Crystal record: Ge2SbGaTeSe4 (P3m1)

This crystal was modelled from Ge2SbGaTe5 (P3m1; itself made from Ge2Sb2Te5 by substitution) by replacing 80% of the Te by Se in an ordered pattern.

Method
rVV10: plane-wave DFT, gave the structure

Computing times, on virtual CPUs of a shared Intel Xeon (Granite Rapids) server
Method | k-points | One run
rVV10 | 9×9×2 | 2.1 min on 1 CPU
r2SCAN | 9×9×2 | 59 s on 1 CPU
One run is the wall time to compute the 9-atom cell from scratch, at fixed geometry with those k-points, plus any analysis of its bands, orbitals and charges, which differs between methods.

A machine-learned potential finds that this structure, once disturbed, distorts and gains at least 26 meV per atom. Spin-orbit coupling is left out of the properties listed below, though the crystal holds Te. The geometry comes from the rVV10 functional, which tends to make lattice constants too large, by up to about 3%.

Properties
Method | Band gap (eV) | Formation energy (eV/atom) | Volume per atom (Å³)
rVV10 | 0.15 | −0.243 | 25.88

Structure
The crystal is trigonal, P3m1 (No. 156), with a = 4.075 Å, c = 16.201 Å. Its sites are Ga 1a (0, 0, 0.3154); Ge 1b (1/3, 2/3, 0.9021), 1c (2/3, 1/3, 0.1069); Sb 1a (0, 0, 0.6809); Se 1a (0, 0, 0.0036), 1c (2/3, 1/3, 0.8017), 1b (1/3, 2/3, 0.2042), 1b (1/3, 2/3, 0.5831); Te 1c (2/3, 1/3, 0.4019).